Relaxed structures: CsKI2O6

In CsKI2O6, every K atom was replaced by Na or Rb. Each began in the structure of CsKI2O6, and the atoms and the lattice relaxed within its symmetry.

CsNaI2O6 (Pm), relaxed in PBEsol (VASP):
{"group": "Pm", "cell": {"a": 4.502, "b": 6.408, "c": 6.346, "beta": 94.69}, "sites": [["Cs", "1b", 0.9744, 0.5, 0.5013], ["I", "1a", 0.507, 0, 0.4887], ["I", "1b", 0.4671, 0.5, 0.9936], ["Na", "1a", 0.212, 0, 0.9758], ["O", "1a", 0.9127, 0, 0.541], ["O", "1b", 0.0662, 0.5, 0.0193], ["O", "2c", 0.4519, 0.2127, 0.2963], ["O", "2c", 0.4783, 0.2784, 0.8102]]}

CsNaI2O6 (Pm), relaxed in r2SCAN (VASP):
{"group": "Pm", "cell": {"a": 4.599, "b": 6.542, "c": 6.456, "beta": 93.81}, "sites": [["Cs", "1b", 0.9675, 0.5, 0.501], ["I", "1a", 0.5024, 0, 0.483], ["I", "1b", 0.4577, 0.5, 0.9917], ["Na", "1a", 0.2696, 0, 0.9873], ["O", "1a", 0.8946, 0, 0.5261], ["O", "1b", 0.0703, 0.5, 0.0214], ["O", "2c", 0.446, 0.2072, 0.2976], ["O", "2c", 0.473, 0.2848, 0.8136]]}

CsRbI2O6 (Pm), relaxed in r2SCAN (VASP):
{"group": "Pm", "cell": {"a": 4.588, "b": 6.524, "c": 6.527, "beta": 90.68}, "sites": [["Cs", "1b", 0.004, 0.5, 0.4981], ["I", "1a", 0.4803, 0, 0.5177], ["I", "1b", 0.5198, 0.5, 0.0131], ["O", "1a", 0.088, 0, 0.4788], ["O", "1b", 0.9124, 0.5, 0.9832], ["O", "2c", 0.486, 0.2855, 0.1885], ["O", "2c", 0.5148, 0.211, 0.6968], ["Rb", "1a", 0.9937, 0, 0.0057]]}

CsRbI2O6 (Pm), held on the lattice of CsKI2O6, relaxed in HSE06 (VASP):
{"group": "Pm", "cell": {"a": 4.584, "b": 6.484, "c": 6.577, "beta": 91.49}, "sites": [["Cs", "1b", 0.0037, 0.5, 0.5002], ["I", "1a", 0.4797, 0, 0.5188], ["I", "1b", 0.5191, 0.5, 0.0141], ["O", "1a", 0.0907, 0, 0.4775], ["O", "1b", 0.9077, 0.5, 0.985], ["O", "2c", 0.4874, 0.2862, 0.1862], ["O", "2c", 0.5163, 0.211, 0.6941], ["Rb", "1a", 0.9917, 0, 0.0109]]}

CsRbI2O6 (Pm), held on the lattice of CsKI2O6, relaxed in PBEsol (VASP):
{"group": "Pm", "cell": {"a": 4.476, "b": 6.363, "c": 6.42, "beta": 91.05}, "sites": [["Cs", "1b", 0.0029, 0.5, 0.4957], ["I", "1a", 0.4797, 0, 0.5147], ["I", "1b", 0.5192, 0.5, 0.0113], ["O", "1a", 0.0728, 0, 0.4751], ["O", "1b", 0.9259, 0.5, 0.9815], ["O", "2c", 0.49, 0.2785, 0.1927], ["O", "2c", 0.5124, 0.2174, 0.7004], ["Rb", "1a", 0.9948, 0, 0.0027]]}

CsRbI2O6 (Pm), held on the lattice of CsKI2O6, relaxed in r2SCAN (VASP):
{"group": "Pm", "cell": {"a": 4.548, "b": 6.456, "c": 6.499, "beta": 91.68}, "sites": [["Cs", "1b", 0.0045, 0.5, 0.4977], ["I", "1a", 0.4818, 0, 0.5167], ["I", "1b", 0.516, 0.5, 0.0119], ["O", "1a", 0.085, 0, 0.4783], ["O", "1b", 0.912, 0.5, 0.9854], ["O", "2c", 0.4848, 0.2835, 0.1884], ["O", "2c", 0.52, 0.2127, 0.6974], ["Rb", "1a", 0.9913, 0, 0.0055]]}
